Relaxed structures: Si4CGe3

In Si4CGe3, one C atom in 8 was replaced by B, N or P. All runs used one cell of 64 atoms, in which the atoms and the lattice relaxed.

B substituting for C in Si4CGe3 (I-42m), 1 in 8, relaxed in r2SCAN:
{"group": "I-42m", "cell": {"a": 10.499, "c": 20.884}, "sites": [["B", "2b", 0, 0, 0.5], ["C", "2a", 0, 0, 0], ["C", "4c", 0, 0.5, 0], ["C", "8i", 0.2496, 0.2496, 0.2502], ["Ge", "4d", 0, 0.5, 0.25], ["Ge", "4e", 0, 0, 0.2499], ["Ge", "8i", 0.2488, 0.2488, 0.0008], ["Ge", "16j", 0.0001, 0.2499, 0.8752], ["Ge", "16j", 0.0016, 0.2518, 0.626], ["Si", "8i", 0.1049, 0.1049, 0.056], ["Si", "8i", 0.1087, 0.1087, 0.558], ["Si", "8i", 0.1442, 0.1442, 0.3066], ["Si", "8i", 0.1448, 0.1448, 0.8063], ["Si", "16j", 0.1054, 0.3939, 0.444], ["Si", "16j", 0.1429, 0.3549, 0.1945]]}

B substituting for C in Si4CGe3 (I-42m), 1 in 8, relaxed in PBEsol:
{"group": "I-42m", "cell": {"a": 10.481, "c": 20.853}, "sites": [["B", "2b", 0, 0, 0.5], ["C", "2a", 0, 0, 0], ["C", "4c", 0, 0.5, 0], ["C", "8i", 0.2496, 0.2496, 0.2502], ["Ge", "4d", 0, 0.5, 0.25], ["Ge", "4e", 0, 0, 0.2499], ["Ge", "8i", 0.2489, 0.2489, 0.0008], ["Ge", "16j", 0.0001, 0.2499, 0.8753], ["Ge", "16j", 0.0017, 0.2519, 0.6261], ["Si", "8i", 0.1043, 0.1043, 0.0558], ["Si", "8i", 0.1081, 0.1081, 0.5579], ["Si", "8i", 0.1448, 0.1448, 0.3065], ["Si", "8i", 0.1454, 0.1454, 0.8062], ["Si", "16j", 0.1048, 0.3944, 0.4442], ["Si", "16j", 0.1432, 0.3543, 0.1947]]}

N substituting for C in Si4CGe3 (I-42m), 1 in 8, relaxed in r2SCAN:
{"group": "I-42m", "cell": {"a": 10.529, "c": 20.61}, "sites": [["C", "2a", 0, 0, 0], ["C", "4c", 0, 0.5, 0], ["C", "8i", 0.2497, 0.2497, 0.7497], ["Ge", "4d", 0, 0.5, 0.25], ["Ge", "4e", 0, 0, 0.2498], ["Ge", "8i", 0.2498, 0.2498, 0.4995], ["Ge", "16j", 0, 0.2501, 0.875], ["Ge", "16j", 0.0017, 0.25, 0.3753], ["N", "2b", 0, 0, 0.5], ["Si", "8i", 0.1049, 0.1049, 0.0565], ["Si", "8i", 0.1055, 0.1055, 0.5563], ["Si", "8i", 0.1448, 0.1448, 0.8062], ["Si", "8i", 0.1449, 0.1449, 0.3057], ["Si", "16j", 0.1046, 0.3947, 0.944], ["Si", "16j", 0.1448, 0.3545, 0.6933]]}

N substituting for C in Si4CGe3 (I-42m), 1 in 8, relaxed in PBEsol:
{"group": "I-42m", "cell": {"a": 10.516, "c": 20.556}, "sites": [["C", "2a", 0, 0, 0], ["C", "4c", 0, 0.5, 0], ["C", "8i", 0.2496, 0.2496, 0.7496], ["Ge", "4d", 0, 0.5, 0.25], ["Ge", "4e", 0, 0, 0.2497], ["Ge", "8i", 0.2499, 0.2499, 0.4996], ["Ge", "16j", 0, 0.25, 0.8749], ["Ge", "16j", 0.0019, 0.2499, 0.3753], ["N", "2b", 0, 0, 0.5], ["Si", "8i", 0.1044, 0.1044, 0.0563], ["Si", "8i", 0.1048, 0.1048, 0.556], ["Si", "8i", 0.1453, 0.1453, 0.806], ["Si", "8i", 0.1454, 0.1454, 0.3054], ["Si", "16j", 0.1041, 0.3951, 0.9442], ["Si", "16j", 0.1453, 0.3538, 0.6935]]}

P substituting for C in Si4CGe3 (I-42m), 1 in 8, relaxed in r2SCAN:
{"group": "I-42m", "cell": {"a": 10.574, "c": 20.803}, "sites": [["C", "2a", 0, 0, 0], ["C", "4c", 0, 0.5, 0], ["C", "8i", 0.2493, 0.2493, 0.2503], ["Ge", "4d", 0, 0.5, 0.25], ["Ge", "4e", 0, 0, 0.2492], ["Ge", "8i", 0.2449, 0.2449, 0.999], ["Ge", "16j", 0.0001, 0.2492, 0.8751], ["Ge", "16j", 0.0015, 0.2564, 0.372], ["P", "2b", 0, 0, 0.5], ["Si", "8i", 0.1036, 0.1036, 0.0561], ["Si", "8i", 0.1229, 0.1229, 0.5648], ["Si", "8i", 0.1439, 0.1439, 0.3056], ["Si", "8i", 0.1455, 0.1455, 0.8063], ["Si", "16j", 0.1043, 0.3946, 0.944], ["Si", "16j", 0.1416, 0.3537, 0.1951]]}

P substituting for C in Si4CGe3 (I-42m), 1 in 8, relaxed in PBEsol:
{"group": "I-42m", "cell": {"a": 10.563, "c": 20.745}, "sites": [["C", "2a", 0, 0, 0], ["C", "4c", 0, 0.5, 0], ["C", "8i", 0.2493, 0.2493, 0.2503], ["Ge", "4d", 0, 0.5, 0.25], ["Ge", "4e", 0, 0, 0.2489], ["Ge", "8i", 0.2447, 0.2447, 0.9987], ["Ge", "16j", 0, 0.2492, 0.8752], ["Ge", "16j", 0.0018, 0.2568, 0.3718], ["P", "2b", 0, 0, 0.5], ["Si", "8i", 0.103, 0.103, 0.056], ["Si", "8i", 0.1228, 0.1228, 0.5649], ["Si", "8i", 0.1443, 0.1443, 0.3053], ["Si", "8i", 0.1462, 0.1462, 0.8063], ["Si", "16j", 0.1036, 0.3951, 0.9441], ["Si", "16j", 0.1421, 0.353, 0.1953]]}
